Computed properties of Pt2Ni2GeSi3 (Pm)

The starting structure is that of PtSi (Pnma), with 1/4 of the Si replaced by Ge and 1/2 of the Pt replaced by Ni in one ordered arrangement.

Structure relaxed by PBEsol in the program VASP. Relaxed separately: the machine-learned potential PET-OMat-S.

Computing times, on virtual CPUs of a shared server
Method | k-points | One run
PBEsol (VASP) | 7×11×7 | 3.6 min on 2 CPUs
PET-OMat-S | n/a | under 1 s on 1 CPU
One run is the wall time to compute the 8-atom cell from scratch, at fixed geometry with those k-points, plus any analysis of its bands, orbitals and charges, which differs between methods.

The density of states is a broadened average over interpolated bands, and can be 20% or more from the value at the Fermi level itself. The properties listed below are for a state with no moment on Ni.

The crystal is monoclinic (Pm). Its primitive cell in extended XYZ format, in Å:
8
Lattice="-0.0477 5.3989 0 0 0 -3.5175 -5.8012 0.0001 0" pbc="T T T"
Si -0.548 3.634 0
Si -5.36 1.734 -1.759
Si -3.454 4.456 -1.759
Ni -1.803 2.706 -1.759
Ni -4.69 0.005 0
Ge -2.419 0.987 0
Pt -4.054 2.771 0
Pt -1.068 5.303 -1.759

At 0 K, PET-OMat-S finds no imaginary vibration in a supercell of 64 atoms.

Property | PBEsol | PET-OMat-S
Formation energy (eV/atom) | −0.585 | −0.493
Volume per atom (Å³) | 13.77 | 14.21
Bulk modulus (GPa) | n/a | 157
Density of states at E_F (states/eV per atom) | 0.28 | n/a

It has no band gap in PBEsol, and the states at the Fermi level are mainly Ni d and Pt d.